Sr4HfZrSn2O12 (I4/m)

This crystal was built from Pb2HfSnO6 (P4/m; itself made from SrHfO3 by substitution) by replacing Pb by Sr, then replacing 50% of the Hf by Zr in an ordered pattern.

How was it computed?
VASP relaxed the cell in PBEsol, with PBE PAW potentials (O, Sr_sv, Zr_sv, Sn_d, Hf_pv), a 520 eV cutoff, Gaussian smearing of 0.02 eV. That geometry also served for the hybrid PBE0@PBE (GPAW). A copy was also relaxed with the machine-learned potential MACE-MPA-0+D3(BJ).

Computing times, on virtual CPUs of a shared server
Method | k-points | One run
PBEsol (VASP) | 4×4×4 | not given
PBE0@PBE (GPAW) | 2×2×2 | 2.6 min on 6 CPUs
MACE-MPA-0+D3(BJ) | n/a | under 1 s on 1 CPU
One run is the wall time to compute the 20-atom cell from scratch, at fixed geometry with those k-points, plus any analysis of its bands, orbitals and charges, which differs between methods.

What does the calculation predict?
Property | Method and value
Band gap (eV) | PBEsol gives 3.40, PBE0@PBE gives 6.03
Formation energy (eV/atom) | PBEsol gives −2.903, MACE-MPA-0+D3(BJ) gives −3.029
Volume per atom (Å³) | PBEsol gives 13.47, MACE-MPA-0+D3(BJ) gives 13.69
Harmonic-mean electron mass (m_e) | PBEsol gives 0.455
Harmonic-mean hole mass (m_e) | PBEsol gives 1.12

In PBEsol the gap is direct in this ordered cell; the valence edge is mainly O p.

What is known of its stability?
At 0 K, MACE-MPA-0+D3(BJ) finds it unstable, with imaginary vibration at the zone centre (down to 48i cm⁻¹).

Where are the atoms?
Tetragonal, I4/m (No. 87), with a = 8.062 Å, c = 8.289 Å
O 8h (0.449, 0.249, 0), 8h (0.051, 0.250, 0), 4d (0, 1/2, 1/4), 4e (0, 0, 0.249)
Sn 4c (0, 1/2, 0)
Zr 2b (0, 0, 1/2)
Hf 2a (0, 0, 0)
Sr 8f (1/4, 1/4, 1/4)